Relaxed structures: RuSb2

One point defect at a time was put into RuSb2: Ru vacancy; H interstitial; N interstitial. The perfect cell has 24 atoms. Its lattice was held, and the atoms relaxed.

A neutral Ru vacancy in RuSb2 (Pnnm), 24-atom cell, relaxed in PBE (VASP):
{"group": "C2/m", "cell": {"a": 12.038, "b": 12.895, "c": 9.039, "beta": 131.75}, "sites": [["Ru", "2b", 0, 0.5, 0], ["Ru", "4g", 0, 0.2572, 0], ["Ru", "4h", 0, 0.1247, 0.5], ["Ru", "4h", 0, 0.3773, 0.5], ["Sb", "4i", 0.0798, 0.5, 0.3497], ["Sb", "4i", 0.0946, 0, 0.3706], ["Sb", "8j", 0.0863, 0.2515, 0.3554], ["Sb", "8j", 0.2213, 0.1193, 0.1399], ["Sb", "8j", 0.2305, 0.3747, 0.1398]]}

A neutral H interstitial in RuSb2 (Pnnm), 24-atom cell, relaxed in PBE (VASP):
25
Lattice="-6.0188 0 -6.4474 6.0188 0 -6.4474 6.0188 -6.7432 0" pbc="T T T"
Ru 3.028 -3.4 -11.353
Sb 4.125 -5.81 -11.35
Sb 1.927 -0.993 -11.344
Sb 1.163 -4.409 -9.736
Sb 4.935 -2.444 -9.736
Ru 0.008 -0.06 -9.736
Sb 4.125 -5.81 -8.121
Ru 3.028 -3.4 -8.118
Sb 1.927 -0.993 -8.127
Sb 1.105 -4.348 -6.51
Sb 7.124 -4.348 -6.514
Sb -1.091 -2.429 -6.516
Sb 4.928 -2.429 -6.508
Ru 0.006 -0.021 -6.521
Sb 4.126 -5.818 -4.893
Ru 3.013 -3.386 -4.851
Sb 1.916 -0.951 -4.935
Sb 1.057 -4.423 -3.288
H 2.624 -2.625 -3.288
Sb 5.037 -2.49 -3.288
Ru 0.023 -0.039 -3.288
Sb 4.126 -5.818 -1.683
Ru 3.013 -3.386 -1.725
Sb 1.916 -0.951 -1.641
Ru 0.006 -0.021 -0.055

A neutral N interstitial in RuSb2 (Pnnm), 24-atom cell, relaxed in PBE (VASP):
25
Lattice="-6.0188 0 -6.4474 6.0188 0 -6.4474 6.0188 -6.7432 0" pbc="T T T"
Sb 4.153 -5.699 -11.283
Ru 3.027 -3.302 -11.283
Sb 1.866 -0.892 -11.283
Sb 1.096 -4.303 -9.726
Ru -0.037 0 -9.653
Sb 4.853 -2.344 -9.621
Sb 6.94 -4.341 -9.442
Ru 2.953 -3.375 -8.09
Sb 1.877 -0.979 -8.055
Sb 4.049 -5.786 -8.045
Sb 0.921 -4.341 -6.677
Sb 4.92 -2.411 -6.477
Sb -1.166 -2.344 -6.498
Ru 5.982 0 -6.466
Ru 6.007 -6.717 -6.44
Sb 7.115 -4.303 -6.393
Sb 4.143 -5.703 -4.836
N 1.194 -3.511 -4.836
Ru 3.132 -3.274 -4.836
Sb 1.938 -0.817 -4.836
Ru 6.007 -6.717 -3.231
Sb 4.92 -2.411 -3.194
Sb 4.049 -5.786 -1.626
Ru 2.953 -3.375 -1.581
Sb 1.877 -0.979 -1.616
